Ga5Sb4Bi (I-4m2)

This crystal was built from In5Sb4Bi (I-4m2; itself made from InSb by substitution) by replacing In by Ga.

How was it computed?
The DFT code relaxed the cell in PBE, with the DFT code's soft PAW datasets, plane waves to 420 eV, Gaussian smearing of 0.1 eV. A copy was also relaxed with the machine-learned potential PET-OMAD-S.

Computing times, on virtual CPUs of a shared Intel Xeon (Granite Rapids) server
Method | k-points | One run
PBE | 7×7×7 | 5.6 min on 1 CPU
PET-OMAD-S | n/a | under 1 s on 1 CPU
One run is the wall time to compute the 10-atom cell from scratch, at fixed geometry with those k-points, plus any analysis of its bands, orbitals and charges, which differs between methods.

Where are the atoms?
The crystal is tetragonal (I-4m2). Its primitive cell in fractional coordinates:
a, b, c = 4.43, 4.43, 15.937 Å; α, β, γ = 97.99°, 82.01°, 90°
Ga 0.8026 0.1974 0.3949
Ga 0.1974 0.8026 0.6051
Ga 0.5986 0.4014 0.8027
Ga 0 0 0
Ga 0.4014 0.5986 0.1973
Sb 0.1481 0.3519 0.7039
Sb 0.5493 0.9507 0.9014
Sb 0.9507 0.5493 0.0986
Sb 0.3519 0.1481 0.2961
Bi 0.75 0.75 0.5

What does the calculation predict?
Formation energy (eV/atom): PBE gives −0.124, PET-OMAD-S gives −0.086
Volume per atom (Å³): PBE gives 30.67, PET-OMAD-S gives 29.11
Bulk modulus (GPa): PET-OMAD-S gives 46
Highest TO phonon at Γ (cm⁻¹): PBE gives 211, PET-OMAD-S gives 215

It has no band gap in PBE.

What is known of its stability?
At 0 K, PBE finds no imaginary vibration at the zone centre.